Relaxed structures: Sc2Ti2BiSb

The Sb and Bi atoms of Sc2Ti2BiSb were arranged in different patterns on the sites that they share. All patterns used one cell of 12 atoms with 4 of these sites, and the atoms and the lattice relaxed.

Sc2Ti2BiSb (I4mm), relaxed in r2SCAN (our DFT code):
{"group": "I4mm", "cell": {"a": 4.074, "c": 15.558}, "sites": [["Bi", "2a", 0, 0, 0.8109], ["Sb", "2a", 0, 0, 0.5426], ["Sc", "2a", 0, 0, 0.0059], ["Sc", "2a", 0, 0, 0.3521], ["Ti", "4b", 0, 0.5, 0.1732]]}

Sc2Ti2BiSb (I4mm), relaxed in SG4 (VASP):
{"group": "I4mm", "cell": {"a": 4.026, "c": 15.476}, "sites": [["Bi", "2a", 0, 0, 0.8102], ["Sb", "2a", 0, 0, 0.5431], ["Sc", "2a", 0, 0, 0.0044], ["Sc", "2a", 0, 0, 0.3535], ["Ti", "4b", 0, 0.5, 0.1733]]}

Sc2Ti2BiSb (Cmcm), relaxed in PBEsol (our DFT code):
{"group": "Cmcm", "cell": {"a": 5.689, "b": 15.447, "c": 5.691}, "sites": [["Bi", "4c", 0, 0.1143, 0.25], ["Sb", "4c", 0, 0.3824, 0.25], ["Sc", "4c", 0, 0.0782, 0.75], ["Sc", "4c", 0, 0.426, 0.75], ["Ti", "8d", 0.25, 0.25, 0]]}

Sc2Ti2BiSb (Cmcm), relaxed in SG4 (VASP):
{"group": "Cmcm", "cell": {"a": 5.692, "b": 15.471, "c": 5.694}, "sites": [["Bi", "4c", 0, 0.1147, 0.25], ["Sb", "4c", 0, 0.382, 0.25], ["Sc", "4c", 0, 0.0777, 0.75], ["Sc", "4c", 0, 0.4264, 0.75], ["Ti", "8d", 0.25, 0.25, 0]]}

Sc2Ti2BiSb (Cmmm), relaxed in PBEsol (our DFT code):
{"group": "Cmmm", "cell": {"a": 5.693, "b": 15.438, "c": 5.692}, "sites": [["Bi", "4i", 0, 0.1342, 0], ["Sb", "4j", 0, 0.3661, 0.5], ["Sc", "4i", 0, 0.3276, 0], ["Sc", "4j", 0, 0.1753, 0.5], ["Ti", "8o", 0.2456, 0.5, 0.2545]]}

Sc2Ti2BiSb (Cmmm), relaxed in SG4 (VASP):
{"group": "Cmmm", "cell": {"a": 5.697, "b": 15.454, "c": 5.696}, "sites": [["Bi", "4i", 0, 0.1339, 0], ["Sb", "4j", 0, 0.3665, 0.5], ["Sc", "4i", 0, 0.3272, 0], ["Sc", "4j", 0, 0.1756, 0.5], ["Ti", "8o", 0.2459, 0.5, 0.2542]]}
